Relaxed structures: Ni3Zn3Ge2

Biaxial strain was applied to Ni3Zn3Ge2 in the (001) plane. Positive strain is tensile. Indices refer to the conventional cell of the ordered crystal (Pm). The atoms and the rest of the lattice relaxed, so that the only stress is the imposed one.

Ni3Zn3Ge2 (Pm), +0.5% biaxial strain in the (001) plane, relaxed in PBEsol (VASP):
{"group": "Pm", "cell": {"a": 4.455, "b": 4.225, "c": 5.327, "beta": 90.28}, "sites": [["Ge", "1a", 0.3042, 0, 0.985], ["Ge", "1b", 0.6955, 0.5, 0.5152], ["Ni", "1a", 0.8094, 0, 0.7469], ["Ni", "1a", 0.8337, 0, 0.2504], ["Ni", "1b", 0.1865, 0.5, 0.7533], ["Zn", "1a", 0.312, 0, 0.5002], ["Zn", "1b", 0.1688, 0.5, 0.2506], ["Zn", "1b", 0.6898, 0.5, 0.9985]]}

Ni3Zn3Ge2 (Pm), +1% biaxial strain in the (001) plane, relaxed in PBEsol (VASP):
{"group": "Pm", "cell": {"a": 4.477, "b": 4.246, "c": 5.297, "beta": 90.31}, "sites": [["Ge", "1a", 0.3055, 0, 0.9853], ["Ge", "1b", 0.6946, 0.5, 0.515], ["Ni", "1a", 0.8104, 0, 0.7469], ["Ni", "1a", 0.834, 0, 0.2504], ["Ni", "1b", 0.1859, 0.5, 0.7532], ["Zn", "1a", 0.3128, 0, 0.4997], ["Zn", "1b", 0.1678, 0.5, 0.2505], ["Zn", "1b", 0.6891, 0.5, 0.9989]]}

Ni3Zn3Ge2 (Pm), +1.5% biaxial strain in the (001) plane, relaxed in PBEsol (VASP):
{"group": "Pm", "cell": {"a": 4.499, "b": 4.267, "c": 5.268, "beta": 90.31}, "sites": [["Ge", "1a", 0.3062, 0, 0.9854], ["Ge", "1b", 0.694, 0.5, 0.5149], ["Ni", "1a", 0.8109, 0, 0.7471], ["Ni", "1a", 0.8348, 0, 0.2506], ["Ni", "1b", 0.1851, 0.5, 0.7531], ["Zn", "1a", 0.3137, 0, 0.4992], ["Zn", "1b", 0.167, 0.5, 0.2504], ["Zn", "1b", 0.6883, 0.5, 0.9994]]}

Ni3Zn3Ge2 (Pm), +1.5% biaxial strain in the (001) plane, other dimensions held, relaxed in PBEsol (VASP):
{"group": "Pm", "cell": {"a": 4.499, "b": 4.267, "c": 5.361, "beta": 90.24}, "sites": [["Ge", "1a", 0.3025, 0, 0.9838], ["Ge", "1b", 0.6961, 0.5, 0.5158], ["Ni", "1a", 0.8079, 0, 0.7466], ["Ni", "1a", 0.837, 0, 0.2507], ["Ni", "1b", 0.1858, 0.5, 0.7535], ["Zn", "1a", 0.3121, 0, 0.5002], ["Zn", "1b", 0.1686, 0.5, 0.2506], ["Zn", "1b", 0.6899, 0.5, 0.9987]]}
